Relaxed structures: LiCuMn2O4

Biaxial strain was applied to LiCuMn2O4 in the (001) plane. Positive strain is tensile. Indices refer to the conventional cell of the ordered crystal (P-1). The atoms and the rest of the lattice relaxed, so that the only stress is the imposed one.

LiCuMn2O4 (P-1), -1.2% biaxial strain in the (001) plane, spin-polarized, relaxed in PBE (VASP):
{"group": "P-1", "cell": {"a": 3.195, "b": 5.171, "c": 5.851, "alpha": 83.98, "beta": 79.45, "gamma": 83.18}, "sites": [["Cu", "1g", 0, 0.5, 0.5], ["Li", "1f", 0.5, 0, 0.5], ["Mn", "2i", 0.2475, 0.2446, 0.0026], ["O", "2i", 0.1431, 0.5492, 0.1839], ["O", "2i", 0.3599, 0.9512, 0.8167]]}

LiCuMn2O4 (P-1), -2.4% biaxial strain in the (001) plane, spin-polarized, relaxed in PBE (VASP):
{"group": "P-1", "cell": {"a": 3.157, "b": 5.108, "c": 5.832, "alpha": 84.7, "beta": 81.15, "gamma": 83.18}, "sites": [["Cu", "1g", 0, 0.5, 0.5], ["Li", "1f", 0.5, 0, 0.5], ["Mn", "2i", 0.2464, 0.2446, 0.0031], ["O", "2i", 0.152, 0.5513, 0.1862], ["O", "2i", 0.3494, 0.9493, 0.8147]]}

LiCuMn2O4 (P-1), -3.6% biaxial strain in the (001) plane, spin-polarized, relaxed in PBE (VASP) (doubtful: the cells may differ in a second way, such as a distortion that only some of them made, so their differences needn't come from the stated change):
{"group": "P-1", "cell": {"a": 3.126, "b": 5.05, "c": 5.666, "alpha": 88.94, "beta": 87.25, "gamma": 83.02}, "sites": [["Cu", "1g", 0, 0.5, 0.5], ["Li", "1f", 0.5, 0, 0.5], ["Mn", "2i", 0.2449, 0.245, 0.0047], ["O", "2i", 0.1802, 0.5643, 0.1938], ["O", "2i", 0.315, 0.9372, 0.8081]]}

LiCuMn2O4 (P-1), -3.6% biaxial strain in the (001) plane, other dimensions held, spin-polarized, relaxed in PBE (VASP):
{"group": "P-1", "cell": {"a": 3.119, "b": 5.047, "c": 5.835, "alpha": 83.71, "beta": 79.02, "gamma": 83.15}, "sites": [["Cu", "1g", 0, 0.5, 0.5], ["Li", "1f", 0.5, 0, 0.5], ["Mn", "2i", 0.2465, 0.2446, 0.003], ["O", "2i", 0.1493, 0.5515, 0.1848], ["O", "2i", 0.3575, 0.9504, 0.8137]]}
